Magnetic moments of La6Ni6As17 (I-43m)

The starting structure is that of La6Ni6P17 (I-43m), with P replaced by As.

Method
VASP relaxed the atoms and the lattice in PBE, with PBE PAW potentials (Ni_pv, As, La), a 520 eV cutoff, Gaussian smearing of 0.1 eV and 4×4×4 k-points along the computed cell's own vectors. The spins are collinear and spin–orbit coupling is left out, so no moment has an orbital part. An atom's moment is the part within a sphere round it, so the atoms' moments needn't add up to the cell's.

Computing times, on virtual CPUs of a shared server
Method | k-points | Work | Runs | Total CPU time
PBE (VASP) | 4×4×4 | 1 cell of 29 atoms, relaxed | 4 | 9.3 h
A total includes any relaxation, mostly from another method's geometry, and further runs for band edges, spin states, other properties or references, whose cells and meshes can differ.

The PBE formation energy is against the pure elements, each relaxed by the same method, and has no fitted corrections. In a test on known compounds, such values lay typically 0.05 eV per atom from measured enthalpies, and over 0.18 in one case of ten. It doesn't show whether the crystal is stable against other compounds.

Results
Property | Method and value
Net spin moment of the 29-atom cell | PBE gives 0.00 μB
Formation energy | PBE gives −0.772 eV/atom
Volume | PBE gives 20.87 Å³ per atom

In PBE the state given has no atom with a moment of 0.1 μB or more, and no gap or one of under 0.1 eV. Its spins started with sizes of 1.5 μB on Ni. The crystal was first relaxed from a start with parallel spins, and two other patterns of signs were then tried at that geometry. Both ended with much the same moments as the first. An order that wasn't tried may lie lower. The relaxation kept the symmetry of the atoms and their starting spins. Any distortions of under 0.02 Å were then averaged out.

Structure
The crystal is cubic (I-43m). Its 29-atom cell in extended XYZ format, in Å:
29
Lattice="-5.3285 5.3285 5.3285 5.3285 -5.3285 5.3285 5.3285 5.3285 -5.3285" pbc="T T T"
Ni 0 2.664 5.329
Ni 5.329 0 2.664
Ni 0 5.329 2.664
Ni 2.664 5.329 0
Ni 2.664 0 5.329
Ni 5.329 2.664 0
As 0 0 0
As 3.178 3.178 3.178
As 2.151 -2.151 2.151
As -2.151 2.151 2.151
As 2.151 2.151 -2.151
As 3.174 3.174 0.668
As 4.661 2.154 -2.154
As 2.154 4.661 -2.154
As 2.154 5.996 2.154
As 5.996 2.154 2.154
As 0.668 3.174 3.174
As 4.661 -2.154 2.154
As 2.154 2.154 5.996
As -2.154 2.154 4.661
As 2.154 -2.154 4.661
As 3.174 0.668 3.174
As -2.154 4.661 2.154
La 0 7.542 0
La 0 0 3.115
La 0 0 7.542
La 3.115 0 0
La 7.542 0 0
La 0 3.115 0

Spin moments in μB, in the same order of atoms:
PBE: 0.00 0.00 0.00 0.00 0.00 0.00 0.00 0.00 0.00 0.00 0.00 0.00 0.00 0.00 0.00 0.00 0.00 0.00 0.00 0.00 0.00 0.00 0.00 0.00 0.00 0.00 0.00 0.00 0.00